Relaxed structures: LiZnSb

In LiZnSb, every Zn atom was replaced by Be or Cu. Each began in the structure of LiZnSb, and the atoms and the lattice relaxed within its symmetry.

LiCuSb (P63mc), relaxed in PBEsol (VASP):
{"group": "P6_3mc", "cell": {"a": 4.362, "c": 6.329}, "sites": [["Cu", "2b", "1/3", "2/3", 0.9924], ["Li", "2a", 0, 0, 0.1751], ["Sb", "2b", "1/3", "2/3", 0.4135]]}
